Relaxed structures: InGaSe2

In InGaSe2, a fraction x of the Ga atoms was replaced by Al. Every composition used one cell of 8 atoms with 2 of these sites, and the atoms and the lattice relaxed.

InGaSe2 (C2/c), relaxed in HSE06 (our DFT code):
{"group": "C2/c", "cell": {"a": 10.366, "b": 8.493, "c": 6.279, "beta": 126.32}, "sites": [["Ga", "4e", 0, 0.4918, 0.75], ["In", "4e", 0, 0.0658, 0.25], ["Se", "8f", 0.1558, 0.345, 0.6443]]}

InGaSe2 (C2/c), relaxed in GAM (VASP):
{"group": "C2/c", "cell": {"a": 10.825, "b": 9.303, "c": 6.385, "beta": 125.0}, "sites": [["Ga", "4e", 0, 0.4916, 0.75], ["In", "4e", 0, 0.0924, 0.25], ["Se", "8f", 0.1489, 0.3557, 0.636]]}

InGaSe2 (C2/c), relaxed in r2SCAN+rVV10 (our DFT code):
{"group": "C2/c", "cell": {"a": 10.237, "b": 8.186, "c": 6.238, "beta": 127.53}, "sites": [["Ga", "4e", 0, 0.4925, 0.25], ["In", "4e", 0, 0.0492, 0.75], ["Se", "8f", 0.1614, 0.3393, 0.6681]]}

InGaSe2 (C2/c), relaxed in rev-vdW-DF2 (CP2K):
{"group": "C2/c", "cell": {"a": 10.285, "b": 8.123, "c": 6.408, "beta": 128.05}, "sites": [["Ga", "4e", 0, 0.4924, 0.25], ["In", "4e", 0, 0.0284, 0.75], ["Se", "8f", 0.1647, 0.3362, 0.6688]]}

In2AlGaSe4 (C2), relaxed in HSE06 (our DFT code):
{"group": "C2", "cell": {"a": 10.382, "b": 8.558, "c": 6.215, "beta": 126.1}, "sites": [["Al", "2b", 0, 0.4925, 0.5], ["Ga", "2a", 0, 0.5082, 0], ["In", "2a", 0, 0.0695, 0], ["In", "2b", 0, 0.9297, 0.5], ["Se", "4c", 0.1548, 0.3466, 0.3971], ["Se", "4c", 0.1552, 0.6535, 0.8921]]}

In2AlGaSe4 (C2), relaxed in r2SCAN (our DFT code):
{"group": "C2", "cell": {"a": 10.351, "b": 8.459, "c": 6.191, "beta": 126.35}, "sites": [["Al", "2b", 0, 0.4922, 0.5], ["Ga", "2a", 0, 0.5084, 0], ["In", "2a", 0, 0.065, 0], ["In", "2b", 0, 0.9344, 0.5], ["Se", "4c", 0.1563, 0.3445, 0.3993], ["Se", "4c", 0.1566, 0.6555, 0.8948]]}

In2AlGaSe4 (C2), relaxed in GAM (VASP) (doubtful: it relaxed to a cell whose proportions differ from the given one's by over 8%):
{"group": "C2", "cell": {"a": 10.829, "b": 9.428, "c": 6.259, "beta": 124.56}, "sites": [["Al", "2b", 0, 0.493, 0.5], ["Ga", "2a", 0, 0.5078, 0], ["In", "2a", 0, 0.0982, 0], ["In", "2b", 0, 0.901, 0.5], ["Se", "4c", 0.1474, 0.3584, 0.3913], ["Se", "4c", 0.1481, 0.6416, 0.8823]]}

In2AlGaSe4 (C2), relaxed in PBEsol+D3 (GPAW) (doubtful: it relaxed to a cell whose proportions differ from the given one's by over 8%):
{"group": "C2", "cell": {"a": 9.984, "b": 7.856, "c": 6.203, "beta": 128.2}, "sites": [["Al", "2b", 0, 0.5025, 0.5], ["Ga", "2a", 0, 0.4974, 0], ["In", "2a", 0, 0.9827, 0], ["In", "2b", 0, 0.0175, 0.5], ["Se", "4c", 0.1682, 0.6679, 0.9167], ["Se", "4c", 0.1682, 0.332, 0.4227]]}

In2AlGaSe4 (C2), relaxed in r2SCAN+rVV10 (our DFT code):
{"group": "C2", "cell": {"a": 10.229, "b": 8.249, "c": 6.185, "beta": 127.05}, "sites": [["Al", "2b", 0, 0.5073, 0.5], ["Ga", "2a", 0, 0.4923, 0], ["In", "2a", 0, 0.9469, 0], ["In", "2b", 0, 0.0536, 0.5], ["Se", "4c", 0.1601, 0.6591, 0.9142], ["Se", "4c", 0.1602, 0.3409, 0.4189]]}

In2AlGaSe4 (C2), relaxed in rev-vdW-DF2 (CP2K):
{"group": "C2", "cell": {"a": 10.274, "b": 8.207, "c": 6.337, "beta": 127.5}, "sites": [["Al", "2b", 0, 0.5061, 0.5], ["Ga", "2a", 0, 0.4924, 0], ["In", "2a", 0, 0.9629, 0], ["In", "2b", 0, 0.0389, 0.5], ["Se", "4c", 0.1622, 0.6611, 0.9117], ["Se", "4c", 0.163, 0.3388, 0.4209]]}

InAlSe2 (C2/c), relaxed in rev-vdW-DF2 (CP2K):
{"group": "C2/c", "cell": {"a": 10.265, "b": 8.274, "c": 6.273, "beta": 127.05}, "sites": [["Al", "4e", 0, 0.4941, 0.25], ["In", "4e", 0, 0.0438, 0.75], ["Se", "8f", 0.1605, 0.3413, 0.6638]]}
